Relaxed structures: Sn4GeSeTe4

Films of Sn4GeSeTe4 with (11-20) faces were cut to different thicknesses. Each has the bulk's composition, and bare surfaces. The in-plane lattice was held at the bulk's, and all atoms relaxed.

Sn4GeSeTe4 (R3m), relaxed in r2SCAN:
{"group": "R3m", "cell": {"a": 4.375, "c": 56.093}, "sites": [["Ge", "3a", 0, 0, 0], ["Se", "3a", 0, 0, 0.2993], ["Sn", "3a", 0, 0, 0.2051], ["Sn", "3a", 0, 0, 0.3989], ["Sn", "3a", 0, 0, 0.6082], ["Sn", "3a", 0, 0, 0.8021], ["Te", "3a", 0, 0, 0.0951], ["Te", "3a", 0, 0, 0.4982], ["Te", "3a", 0, 0, 0.6918], ["Te", "3a", 0, 0, 0.9013]]}

The (11-20) surface of Sn4GeSeTe4 (R3m), 4.3 Å film, relaxed in r2SCAN:
20
Lattice="18.8602 0.0927 0 -1.0519 7.5049 0 0 0 15.1688" pbc="T T F"
Sn 2.473 6.874 6.529
Sn 7.068 2.398 6.567
Te 12.964 2.994 6.619
Sn 10.552 5.396 6.636
Sn 15.063 0.88 6.652
Ge -0.52 3.845 6.68
Te 16.467 5.999 6.674
Te 8.43 7.497 6.685
Te 4.947 4.471 6.774
Se 1.642 1.34 6.974
Se 1.116 5.092 8.194
Te 5.473 0.719 8.395
Ge 0.006 0.092 8.489
Sn 11.078 1.644 8.533
Te 16.993 2.247 8.495
Te 8.956 3.745 8.484
Sn 14.537 4.633 8.517
Te 12.438 6.747 8.549
Sn 2.999 3.121 8.64
Sn 6.542 6.15 8.602

The (11-20) surface of Sn4GeSeTe4 (R3m), 6.5 Å film, relaxed in r2SCAN:
30
Lattice="18.8602 0.0927 0 -1.0519 7.5049 0 0 0 17.3375" pbc="T T F"
Te 13.126 2.957 6.516
Te 5.056 4.479 6.505
Te 8.57 7.473 6.52
Sn 6.848 2.404 6.552
Sn 10.337 5.374 6.593
Te 16.564 5.948 6.561
Sn 2.312 6.967 6.596
Sn 14.949 0.913 6.658
Se 1.667 1.358 6.783
Ge -0.532 4.083 6.865
Ge 0.213 0.093 8.669
Te 5.385 0.687 8.669
Sn 11.221 1.493 8.669
Te 16.911 2.276 8.669
Sn 3.195 3.013 8.669
Te 8.803 3.628 8.669
Sn 14.671 4.504 8.669
Se 1.143 5.34 8.669
Sn 6.681 5.996 8.669
Te 12.292 6.633 8.669
Ge -0.532 4.083 10.473
Se 1.667 1.358 10.554
Sn 14.949 0.913 10.679
Sn 10.337 5.374 10.745
Sn 2.312 6.967 10.742
Sn 6.848 2.404 10.786
Te 13.126 2.957 10.822
Te 5.056 4.479 10.832
Te 16.564 5.948 10.776
Te 8.57 7.473 10.818

The (11-20) surface of Sn4GeSeTe4 (R3m), 8.7 Å film, relaxed in r2SCAN:
40
Lattice="18.8602 0.0927 0 -1.0519 7.5049 0 0 0 19.5063" pbc="T T F"
Te 12.984 3.003 6.397
Te 8.444 7.472 6.392
Te 4.922 4.43 6.452
Te 16.528 6.058 6.541
Sn 15.024 0.917 6.573
Sn 7.026 2.384 6.571
Sn 10.498 5.387 6.594
Sn 2.414 6.872 6.616
Se 1.626 1.366 6.779
Ge -0.491 3.954 6.779
Sn 11.098 1.573 8.311
Sn 6.568 6.048 8.334
Ge 0.036 0.12 8.375
Sn 3.078 3.084 8.446
Sn 14.564 4.612 8.357
Se 1.123 5.159 8.407
Te 5.49 0.71 8.48
Te 16.935 2.263 8.486
Te 8.942 3.722 8.52
Te 12.414 6.748 8.521
Te 12.94 2.995 10.986
Te 4.964 4.463 11.026
Te 16.409 6.015 11.02
Te 8.416 7.475 10.986
Sn 15.09 0.86 11.149
Se 1.649 1.407 11.099
Ge -0.49 3.872 11.132
Sn 2.553 6.837 11.06
Sn 7.094 2.295 11.173
Sn 10.572 5.325 11.195
Ge 0.035 0.201 12.727
Se 1.1 5.119 12.727
Sn 11.024 1.634 12.913
Sn 2.94 3.119 12.89
Sn 14.498 4.669 12.933
Sn 6.5 6.137 12.936
Te 17.054 2.306 12.966
Te 5.448 0.678 13.055
Te 8.97 3.72 13.114
Te 12.458 6.756 13.109
